Relaxed structures: MgZnO2

One point defect at a time was put into MgZnO2: O vacancy (site 5 of 6); Mg interstitial. The perfect cell has 36 atoms. Its lattice was held, and the atoms relaxed.

A neutral Mg interstitial in MgZnO2 (P3m1), 36-atom cell, relaxed in PBEsol (VASP):
{"group": "P3", "cell": {"a": 5.655, "c": 15.416}, "sites": [["Mg", "1c", "2/3", "1/3", 0.4666], ["Mg", "3d", 0.0027, 0.6673, 0.8322], ["Mg", "3d", 0.0146, 0.3333, 0.328], ["Mg", "3d", 0.3331, 0.0002, 0.998], ["O", "3d", 0.0033, 0.3332, 0.2011], ["O", "3d", 0.0136, 0.67, 0.705], ["O", "3d", 0.3337, 0.002, 0.8711], ["O", "3d", 0.3338, 0.3337, 0.0341], ["O", "3d", 0.3443, 0.1282, 0.5399], ["O", "3d", 0.3511, 0.3332, 0.369], ["Zn", "3d", 0.1458, 0.7587, 0.5036], ["Zn", "3d", 0.3363, 0.3334, 0.1608], ["Zn", "3d", 0.3395, 0.0159, 0.6634]]}
